Relaxed structures from a DFT study of Mn on Mg's site in MgO (Fm-3m)

They can include metastable forms, forms that only their symmetry keeps from distorting, and reference structures, such as a clean host or a free molecule. Many lattices were held, and may come from another functional.

A supercell with the defect (31 Mg, 1 Mn and 32 O atoms, charge +2, net moment 3 μB), relaxed in r2SCAN:
64
Lattice="0 8.3859 0 -8.3859 0 0 0 0 8.3859" pbc="T T T"
O -6.442 0.001 0
Mg -4.194 0.001 0
O -1.946 0.001 0
Mn -0.001 0.001 0.001
O -0.001 1.946 0
Mg -6.266 2.122 0
O -4.194 2.066 0
Mg -2.122 2.122 0
O -6.322 4.194 0
Mg -4.194 4.194 0
O -2.066 4.194 0
Mg -0.001 4.194 0
Mg -6.266 6.266 0
O -4.194 6.322 0
Mg -2.122 6.266 0
O -0.001 6.442 0
O -0.001 0.001 1.946
Mg -6.266 0.001 2.121
O -4.194 0.001 2.065
Mg -2.122 0.001 2.121
O -6.303 2.085 2.084
Mg -4.194 2.105 2.104
O -2.085 2.085 2.084
Mg -0.001 2.122 2.121
Mg -6.283 4.194 2.104
O -4.194 4.194 2.085
Mg -2.105 4.194 2.104
O -0.001 4.194 2.065
O -6.303 6.303 2.084
Mg -4.194 6.283 2.104
O -2.085 6.303 2.084
Mg -0.001 6.266 2.121
O -6.322 0.001 4.193
Mg -4.194 0.001 4.193
O -2.065 0.001 4.193
Mg -0.001 0.001 4.193
Mg -6.283 2.105 4.193
O -4.194 2.086 4.193
Mg -2.105 2.105 4.193
O -0.001 2.066 4.193
O -6.302 4.194 4.193
Mg -4.194 4.194 4.193
O -2.086 4.194 4.193
Mg -0.001 4.194 4.193
Mg -6.283 6.283 4.193
O -4.194 6.302 4.193
Mg -2.105 6.283 4.193
O -0.001 6.322 4.193
Mg -6.266 0.001 6.265
O -4.194 0.001 6.321
Mg -2.122 0.001 6.265
O -6.303 2.085 6.302
Mg -4.194 2.105 6.282
O -2.085 2.085 6.302
Mg -0.001 2.122 6.265
Mg -6.283 4.194 6.282
O -4.194 4.194 6.301
Mg -2.105 4.194 6.282
O -0.001 4.194 6.321
O -6.303 6.303 6.302
Mg -4.194 6.283 6.282
O -2.085 6.303 6.302
Mg -0.001 6.266 6.265
O -0.001 0.001 6.441

A supercell with the defect (107 Mg, 1 Mn and 108 O atoms, charge +2, net moment 3 μB), relaxed in r2SCAN:
216
Lattice="0 12.5789 0 -12.5789 0 0 0 0 12.5789" pbc="T T T"
O -10.639 0 0
Mg -8.328 0 0
O -6.289 0 0
Mg -4.252 0 0
O -1.94 0 0
Mn 0 0.001 0
O 0 1.941 0
Mg -10.456 2.123 0
O -8.402 2.075 0
Mg -6.29 2.105 0
O -4.177 2.075 0
Mg -2.123 2.123 0
O -10.504 4.177 0
Mg -8.381 4.199 0
O -6.29 4.186 0
Mg -4.198 4.198 0
O -2.075 4.177 0
Mg 0 4.252 0
Mg -10.474 6.29 0
O -8.393 6.29 0
Mg -6.29 6.29 0
O -4.186 6.29 0
Mg -2.105 6.29 0
O 0 6.29 0
Mg 0 8.327 0
O -10.504 8.402 0
Mg -8.381 8.381 0
O -6.29 8.393 0
Mg -4.198 8.381 0
O -2.075 8.402 0
Mg -10.456 10.456 0
O -8.402 10.504 0
Mg -6.29 10.474 0
O -4.177 10.504 0
Mg -2.123 10.456 0
O 0 10.639 0
O 0 0 1.94
Mg -10.456 0.001 2.123
O -8.402 0 2.075
Mg -6.29 0 2.105
O -4.177 0 2.075
Mg -2.123 0 2.123
O -10.498 2.082 2.081
Mg -8.381 2.102 2.102
O -6.29 2.091 2.091
Mg -4.198 2.102 2.102
O -2.082 2.082 2.082
Mg 0 2.123 2.123
Mg -10.478 4.198 2.102
O -8.392 4.188 2.09
Mg -6.29 4.195 2.099
O -4.188 4.188 2.09
Mg -2.102 4.198 2.102
O 0 4.177 2.075
O -10.489 6.29 2.091
Mg -8.384 6.29 2.099
O -6.29 6.29 2.093
Mg -4.195 6.29 2.099
O -2.091 6.29 2.091
Mg 0 6.29 2.105
Mg -10.478 8.382 2.102
O -8.392 8.392 2.09
Mg -6.29 8.384 2.099
O -4.188 8.392 2.09
Mg -2.102 8.382 2.102
O 0 8.402 2.075
O -10.498 10.498 2.081
Mg -8.382 10.478 2.101
O -6.29 10.488 2.091
Mg -4.198 10.478 2.102
O -2.082 10.498 2.082
Mg 0 10.456 2.123
O -10.504 0 4.177
Mg -8.381 0 4.198
O -6.29 0 4.186
Mg -4.198 0 4.198
O -2.075 0 4.177
Mg -10.478 2.102 4.198
O -8.392 2.09 4.187
Mg -6.29 2.099 4.195
O -4.188 2.09 4.187
Mg -2.102 2.102 4.198
O 0 2.075 4.177
O -10.489 4.188 4.187
Mg -8.384 4.195 4.195
O -6.29 4.19 4.19
Mg -4.195 4.195 4.195
O -2.09 4.188 4.187
Mg 0 4.199 4.198
Mg -10.48 6.29 4.195
O -8.39 6.29 4.19
Mg -6.29 6.29 4.194
O -4.19 6.29 4.19
Mg -2.099 6.29 4.195
O 0 6.29 4.186
O -10.489 8.392 4.187
Mg -8.384 8.384 4.195
O -6.29 8.389 4.19
Mg -4.195 8.384 4.195
O -2.09 8.392 4.187
Mg 0 8.381 4.198
Mg -10.478 10.478 4.198
O -8.392 10.489 4.187
Mg -6.29 10.48 4.195
O -4.187 10.489 4.187
Mg -2.102 10.478 4.198
O 0 10.504 4.177
Mg 0 0 4.252
Mg -10.474 0 6.289
O -8.393 0 6.289
Mg -6.29 0 6.289
O -4.186 0 6.289
Mg -2.105 0 6.289
O 0 0 6.29
O -10.489 2.091 6.289
Mg -8.384 2.099 6.289
O -6.29 2.093 6.289
Mg -4.195 2.099 6.29
O -2.091 2.091 6.289
Mg 0 2.105 6.29
Mg -10.48 4.195 6.29
O -8.39 4.19 6.289
Mg -6.29 4.195 6.289
O -4.19 4.19 6.289
Mg -2.099 4.195 6.29
O 0 4.186 6.289
O -10.486 6.29 6.289
Mg -8.385 6.29 6.289
O -6.29 6.29 6.289
Mg -4.195 6.29 6.289
O -2.093 6.29 6.289
Mg 0 6.29 6.289
Mg -10.48 8.384 6.289
O -8.389 8.389 6.289
Mg -6.29 8.385 6.289
O -4.19 8.389 6.289
Mg -2.099 8.384 6.289
O 0 8.393 6.289
O -10.489 10.488 6.289
Mg -8.384 10.48 6.289
O -6.29 10.486 6.289
Mg -4.195 10.48 6.289
O -2.091 10.488 6.289
Mg 0 10.474 6.289
Mg 0 0 8.327
O -10.504 0 8.402
Mg -8.381 0 8.381
O -6.29 0 8.393
Mg -4.198 0 8.381
O -2.075 0 8.402
Mg -10.477 2.102 8.381
O -8.392 2.09 8.392
Mg -6.29 2.099 8.384
O -4.188 2.09 8.392
Mg -2.102 2.102 8.381
O 0 2.075 8.402
O -10.489 4.187 8.392
Mg -8.384 4.195 8.384
O -6.29 4.19 8.389
Mg -4.195 4.195 8.384
O -2.09 4.187 8.392
Mg 0 4.198 8.381
Mg -10.48 6.29 8.384
O -8.389 6.29 8.389
Mg -6.29 6.29 8.385
O -4.19 6.29 8.389
Mg -2.099 6.29 8.384
O 0 6.29 8.393
O -10.489 8.392 8.392
Mg -8.384 8.384 8.384
O -6.29 8.389 8.389
Mg -4.195 8.384 8.384
O -2.09 8.392 8.392
Mg 0 8.381 8.381
Mg -10.478 10.478 8.381
O -8.392 10.489 8.392
Mg -6.29 10.48 8.384
O -4.187 10.489 8.392
Mg -2.102 10.478 8.381
O 0 10.504 8.402
Mg -10.456 0 10.456
O -8.402 0 10.504
Mg -6.29 0 10.474
O -4.177 0 10.504
Mg -2.123 0 10.456
O -10.498 2.082 10.498
Mg -8.381 2.102 10.477
O -6.29 2.091 10.488
Mg -4.198 2.102 10.477
O -2.082 2.082 10.497
Mg 0 2.123 10.456
Mg -10.477 4.198 10.477
O -8.392 4.188 10.489
Mg -6.29 4.195 10.48
O -4.188 4.187 10.489
Mg -2.102 4.198 10.477
O 0 4.177 10.504
O -10.489 6.29 10.488
Mg -8.384 6.29 10.48
O -6.29 6.29 10.486
Mg -4.195 6.29 10.48
O -2.091 6.29 10.488
Mg 0 6.29 10.474
Mg -10.478 8.381 10.477
O -8.392 8.392 10.489
Mg -6.29 8.384 10.48
O -4.187 8.392 10.489
Mg -2.102 8.381 10.477
O 0 8.402 10.504
O -10.498 10.498 10.497
Mg -8.382 10.477 10.477
O -6.29 10.488 10.488
Mg -4.198 10.478 10.477
O -2.082 10.498 10.497
Mg 0 10.456 10.456
O 0 0 10.638

A supercell with the defect (31 Mg, 1 Mn and 32 O atoms, charge +2, net moment 3 μB), relaxed in HSE06 with r2SCAN's correction to the forces for the k-mesh:
64
Lattice="0 8.3936 0 -8.3936 0 0 0 0 8.3936" pbc="T T T"
O -6.458 0.001 0
Mg -4.198 0.001 0
O -1.938 0.001 0
Mn -0.001 0.001 0.001
O -0.001 1.938 0
Mg -6.272 2.124 0
O -4.198 2.066 0
Mg -2.124 2.124 0
O -6.33 4.198 0
Mg -4.198 4.198 0
O -2.066 4.198 0
Mg -0.001 4.198 0
Mg -6.272 6.272 0
O -4.198 6.33 0
Mg -2.124 6.272 0
O -0.001 6.457 0
O -0.001 0.001 1.937
Mg -6.272 0.001 2.123
O -4.198 0.001 2.065
Mg -2.124 0.001 2.123
O -6.309 2.087 2.086
Mg -4.198 2.107 2.106
O -2.087 2.087 2.086
Mg -0.001 2.124 2.123
Mg -6.289 4.198 2.106
O -4.198 4.198 2.086
Mg -2.107 4.198 2.106
O -0.001 4.198 2.065
O -6.309 6.309 2.086
Mg -4.198 6.288 2.106
O -2.087 6.308 2.086
Mg -0.001 6.272 2.123
O -6.33 0.001 4.197
Mg -4.198 0.001 4.197
O -2.066 0.001 4.197
Mg -0.001 0.001 4.197
Mg -6.289 2.107 4.197
O -4.198 2.087 4.197
Mg -2.107 2.107 4.197
O -0.001 2.066 4.197
O -6.309 4.198 4.197
Mg -4.198 4.198 4.197
O -2.087 4.198 4.197
Mg -0.001 4.198 4.197
Mg -6.289 6.289 4.197
O -4.198 6.309 4.197
Mg -2.107 6.289 4.197
O -0.001 6.33 4.197
Mg -6.272 0.001 6.271
O -4.198 0.001 6.329
Mg -2.124 0.001 6.271
O -6.309 2.087 6.308
Mg -4.198 2.107 6.288
O -2.087 2.087 6.308
Mg -0.001 2.124 6.271
Mg -6.289 4.198 6.288
O -4.198 4.198 6.308
Mg -2.107 4.198 6.288
O -0.001 4.198 6.329
O -6.309 6.309 6.307
Mg -4.198 6.289 6.288
O -2.087 6.309 6.307
Mg -0.001 6.272 6.271
O -0.001 0.001 6.457

A supercell with the defect (31 Mg, 1 Mn and 32 O atoms, charge +2, net moment 3 μB), relaxed in PBEsol with r2SCAN's correction to the forces for the k-mesh:
64
Lattice="0 8.4158 0 -8.4158 0 0 0 0 8.4158" pbc="T T T"
O -6.473 0.001 0
Mg -4.208 0.001 0
O -1.945 0.001 0
Mn -0.001 0.001 0.001
O -0.001 1.945 0
Mg -6.291 2.127 0
O -4.209 2.072 0
Mg -2.127 2.127 0
O -6.346 4.209 0
Mg -4.209 4.209 0
O -2.072 4.209 0
Mg -0.001 4.209 0
Mg -6.291 6.291 0
O -4.209 6.346 0
Mg -2.127 6.291 0
O -0.001 6.472 0
O -0.001 0.001 1.944
Mg -6.291 0.001 2.126
O -4.209 0.001 2.071
Mg -2.127 0.001 2.126
O -6.326 2.092 2.091
Mg -4.209 2.112 2.111
O -2.092 2.092 2.091
Mg -0.001 2.127 2.126
Mg -6.306 4.209 2.111
O -4.209 4.209 2.092
Mg -2.112 4.209 2.111
O -0.001 4.209 2.071
O -6.326 6.326 2.091
Mg -4.209 6.305 2.111
O -2.092 6.326 2.091
Mg -0.001 6.291 2.126
O -6.346 0.001 4.208
Mg -4.209 0.001 4.208
O -2.072 0.001 4.208
Mg -0.001 0.001 4.208
Mg -6.306 2.112 4.208
O -4.209 2.093 4.208
Mg -2.112 2.112 4.208
O -0.001 2.072 4.208
O -6.325 4.209 4.208
Mg -4.209 4.209 4.208
O -2.093 4.209 4.208
Mg -0.001 4.209 4.208
Mg -6.306 6.306 4.208
O -4.209 6.325 4.208
Mg -2.112 6.306 4.208
O -0.001 6.346 4.208
Mg -6.291 0.001 6.29
O -4.209 0.001 6.345
Mg -2.127 0.001 6.29
O -6.326 2.092 6.325
Mg -4.209 2.112 6.305
O -2.092 2.092 6.325
Mg -0.001 2.127 6.29
Mg -6.306 4.209 6.305
O -4.209 4.209 6.324
Mg -2.112 4.209 6.305
O -0.001 4.209 6.345
O -6.326 6.326 6.325
Mg -4.209 6.306 6.305
O -2.092 6.326 6.325
Mg -0.001 6.291 6.29
O -0.001 0.001 6.472
